Relaxed structures: WAgCu

The outermost plane of Ag on both faces of a (100) film of WAgCu was replaced by Ni, Ru or Au. The film has 24 atoms in its cell. They relaxed, at the in-plane lattice that an earlier step gave it.

A (100) film of WAgCu, about 11 Å thick, relaxed in PBEsol:
24
Lattice="11.7321 0 0 0 2.7196 0 0 0 22.5186" pbc="T T F"
Ag 5.878 1.36 6.462
Cu 2.155 1.36 6.626
W 9.579 1.36 6.708
Ag 0.132 2.719 7.594
Cu 7.702 2.719 7.826
W 3.865 2.719 7.984
W 9.634 1.36 9.129
Cu 1.962 1.36 9.231
Ag 6.01 1.36 9.317
Ag 0.047 2.719 10.462
W 3.81 2.719 10.53
Cu 7.887 2.719 10.63
Cu 2.021 1.36 11.889
W 9.676 1.36 11.989
Ag 5.913 1.36 12.057
Ag 0.144 2.719 13.201
Cu 7.828 2.719 13.287
W 3.767 2.719 13.389
W 9.731 1.36 14.534
Cu 1.836 1.36 14.693
Ag 5.998 1.36 14.925
W 3.713 2.719 15.811
Cu 8.021 2.719 15.893
Ag 0.012 2.719 16.056

A (100) film of WAgCu, about 11 Å thick, relaxed in r2SCAN:
24
Lattice="11.7321 0 0 0 2.7196 0 0 0 22.5186" pbc="T T F"
Ag 5.813 1.36 6.352
Cu 2.191 1.36 6.554
W 9.611 1.36 6.66
Ag 0.173 2.719 7.549
Cu 7.675 2.719 7.679
W 3.861 2.719 7.969
W 9.582 1.36 9.084
Cu 1.95 1.36 9.213
Ag 6.067 1.36 9.278
Ag 0.026 2.719 10.452
W 3.817 2.719 10.504
Cu 7.894 2.719 10.65
Cu 2.028 1.36 11.869
W 9.683 1.36 12.015
Ag 5.892 1.36 12.067
Ag 0.201 2.719 13.241
Cu 7.816 2.719 13.306
W 3.716 2.719 13.435
W 9.728 1.36 14.549
Cu 1.809 1.36 14.84
Ag 6.039 1.36 14.969
W 3.745 2.719 15.859
Cu 8.057 2.719 15.965
Ag 11.679 2.719 16.166

A (100) film of WAgCu, about 11 Å thick, with Ni for the outermost Ag, relaxed in PBEsol:
24
Lattice="11.7321 0 0 0 2.7196 0 0 0 22.5968" pbc="T T F"
Cu 2.284 1.36 6.697
Ni 5.652 1.36 6.711
W 9.604 1.36 6.828
Ag 0.19 2.719 7.574
Cu 7.547 2.719 7.58
W 4.04 2.719 8.004
Cu 2.028 1.36 9.207
W 9.439 1.36 9.232
Ag 6.171 1.36 9.386
Ag 11.719 2.719 10.405
W 3.874 2.719 10.552
Cu 7.845 2.719 10.86
Cu 1.979 1.36 11.737
W 9.74 1.36 12.045
Ag 5.853 1.36 12.192
Ag 0.305 2.719 13.211
W 3.573 2.719 13.365
Cu 7.894 2.719 13.39
W 9.906 1.36 14.593
Cu 1.681 1.36 15.017
Ag 6.056 1.36 15.022
W 3.738 2.719 15.769
Cu 8.15 2.719 15.9
Ni 11.518 2.719 15.886

A (100) film of WAgCu, about 11 Å thick, with Ru for the outermost Ag, relaxed in PBEsol:
24
Lattice="11.7321 0 0 0 2.7196 0 0 0 22.5968" pbc="T T F"
Cu 2.842 1.36 6.201
Ru 5.677 1.36 6.492
Ag 0.67 2.719 6.996
W 9.967 1.36 7.443
Cu 7.65 2.719 7.566
W 4.155 2.719 7.92
Cu 2.015 1.36 8.854
Ag 6.084 1.36 9.498
W 8.883 1.36 9.632
Ag 11.376 2.719 9.834
W 3.699 2.719 10.467
Cu 1.509 1.36 11.23
Cu 7.375 2.719 11.366
W 9.565 1.36 12.13
Ag 5.51 1.36 12.762
W 3.017 2.719 12.965
Ag 0.218 2.719 13.098
Cu 7.881 2.719 13.742
W 10.021 1.36 14.677
Cu 1.784 1.36 15.031
W 4.101 2.719 15.154
Ag 6.536 1.36 15.601
Ru 11.543 2.719 16.105
Cu 8.708 2.719 16.396

A (100) film of WAgCu, about 11 Å thick, with Ru for the outermost Ag, relaxed in r2SCAN:
24
Lattice="11.7321 0 0 0 2.7196 0 0 0 22.5968" pbc="T T F"
Cu 2.861 1.36 6.118
Ru 5.67 1.36 6.435
Ag 0.676 2.719 6.917
W 9.945 1.36 7.416
Cu 7.635 2.719 7.536
W 4.144 2.719 7.873
Cu 2 1.36 8.822
Ag 6.091 1.36 9.487
W 8.896 1.36 9.624
Ag 11.404 2.719 9.811
W 3.689 2.719 10.437
Cu 1.517 1.36 11.227
Cu 7.383 2.719 11.37
W 9.555 1.36 12.16
Ag 5.538 1.36 12.786
W 3.03 2.719 12.973
Ag 0.225 2.719 13.109
Cu 7.866 2.719 13.775
W 10.01 1.36 14.723
Cu 1.769 1.36 15.061
W 4.079 2.719 15.181
Ag 6.542 1.36 15.68
Ru 11.536 2.719 16.162
Cu 8.727 2.719 16.479

A (100) film of WAgCu, about 11 Å thick, with Au for the outermost Ag, relaxed in PBEsol:
24
Lattice="11.7321 0 0 0 2.7196 0 0 0 22.5968" pbc="T T F"
Au 5.804 1.36 6.533
Cu 2.152 1.36 6.683
W 9.597 1.36 6.738
Ag 0.133 2.719 7.634
Cu 7.684 2.719 7.802
W 3.895 2.719 8.002
W 9.602 1.36 9.159
Cu 1.981 1.36 9.261
Ag 6.05 1.36 9.397
Ag 0.037 2.719 10.474
W 3.827 2.719 10.557
Cu 7.9 2.719 10.7
Cu 2.034 1.36 11.897
W 9.693 1.36 12.04
Ag 5.903 1.36 12.123
Ag 0.184 2.719 13.2
Cu 7.847 2.719 13.336
W 3.736 2.719 13.438
W 9.761 1.36 14.594
Cu 1.818 1.36 14.795
Ag 5.999 1.36 14.963
W 3.731 2.719 15.858
Cu 8.018 2.719 15.914
Au 11.67 2.719 16.064

A (100) film of WAgCu, about 11 Å thick, with Au for the outermost Ag, relaxed in r2SCAN:
24
Lattice="11.7321 0 0 0 2.7196 0 0 0 22.5968" pbc="T T F"
Au 5.739 1.36 6.432
Cu 2.175 1.36 6.608
W 9.631 1.36 6.694
Ag 0.17 2.719 7.595
Cu 7.659 2.719 7.643
W 3.887 2.719 7.977
W 9.546 1.36 9.117
Cu 1.968 1.36 9.236
Ag 6.119 1.36 9.354
Ag 0.016 2.719 10.466
W 3.839 2.719 10.518
Cu 7.91 2.719 10.735
Cu 2.044 1.36 11.862
Ag 5.882 1.36 12.131
W 9.705 1.36 12.079
Ag 0.253 2.719 13.243
Cu 7.834 2.719 13.361
W 3.68 2.719 13.48
W 9.753 1.36 14.62
Cu 1.793 1.36 14.954
Ag 6.036 1.36 15.002
W 3.765 2.719 15.902
Cu 8.041 2.719 15.988
Au 11.605 2.719 16.165
